Relaxed structures: InGa5P5As

A uniaxial stress strained InGa5P5As along [0001]. Positive strain is tensile. Indices refer to the conventional cell of the ordered crystal (P3m1). The atoms and the rest of the lattice relaxed, so that the only stress is the imposed one.

InGa5P5As (P3m1), -1% uniaxial strain along [0001], relaxed in PBE:
{"group": "P3m1", "cell": {"a": 3.981, "c": 19.312}, "sites": [["As", "1a", 0, 0, 0.6199], ["Ga", "1a", 0, 0, 0.0075], ["Ga", "1a", 0, 0, 0.4922], ["Ga", "1b", "1/3", "2/3", 0.1691], ["Ga", "1b", "1/3", "2/3", 0.6637], ["Ga", "1c", "2/3", "1/3", 0.3307], ["In", "1c", "2/3", "1/3", 0.8364], ["P", "1a", 0, 0, 0.1304], ["P", "1b", "1/3", "2/3", 0.292], ["P", "1b", "1/3", "2/3", 0.7857], ["P", "1c", "2/3", "1/3", 0.4536], ["P", "1c", "2/3", "1/3", 0.9687]]}

InGa5P5As (P3m1), +1% uniaxial strain along [0001], relaxed in PBE:
{"group": "P3m1", "cell": {"a": 3.967, "c": 19.702}, "sites": [["As", "1a", 0, 0, 0.6194], ["Ga", "1a", 0, 0, 0.0081], ["Ga", "1a", 0, 0, 0.4927], ["Ga", "1b", "1/3", "2/3", 0.1697], ["Ga", "1b", "1/3", "2/3", 0.6642], ["Ga", "1c", "2/3", "1/3", 0.3312], ["In", "1c", "2/3", "1/3", 0.8369], ["P", "1a", 0, 0, 0.1299], ["P", "1b", "1/3", "2/3", 0.2914], ["P", "1b", "1/3", "2/3", 0.7852], ["P", "1c", "2/3", "1/3", 0.4531], ["P", "1c", "2/3", "1/3", 0.9682]]}

InGa5P5As (P3m1), +2% uniaxial strain along [0001], relaxed in PBE:
{"group": "P3m1", "cell": {"a": 3.96, "c": 19.897}, "sites": [["As", "1a", 0, 0, 0.6192], ["Ga", "1a", 0, 0, 0.0083], ["Ga", "1a", 0, 0, 0.4929], ["Ga", "1b", "1/3", "2/3", 0.1699], ["Ga", "1b", "1/3", "2/3", 0.6645], ["Ga", "1c", "2/3", "1/3", 0.3314], ["In", "1c", "2/3", "1/3", 0.8371], ["P", "1a", 0, 0, 0.1297], ["P", "1b", "1/3", "2/3", 0.2912], ["P", "1b", "1/3", "2/3", 0.7849], ["P", "1c", "2/3", "1/3", 0.4528], ["P", "1c", "2/3", "1/3", 0.968]]}

InGa5P5As (P3m1), +2% uniaxial strain along [0001], other dimensions held, relaxed in PBE:
{"group": "P3m1", "cell": {"a": 3.974, "c": 19.897}, "sites": [["As", "1a", 0, 0, 0.6193], ["Ga", "1a", 0, 0, 0.0082], ["Ga", "1a", 0, 0, 0.4929], ["Ga", "1b", "1/3", "2/3", 0.1698], ["Ga", "1b", "1/3", "2/3", 0.6645], ["Ga", "1c", "2/3", "1/3", 0.3313], ["In", "1c", "2/3", "1/3", 0.837], ["P", "1a", 0, 0, 0.1298], ["P", "1b", "1/3", "2/3", 0.2913], ["P", "1b", "1/3", "2/3", 0.7851], ["P", "1c", "2/3", "1/3", 0.4529], ["P", "1c", "2/3", "1/3", 0.968]]}
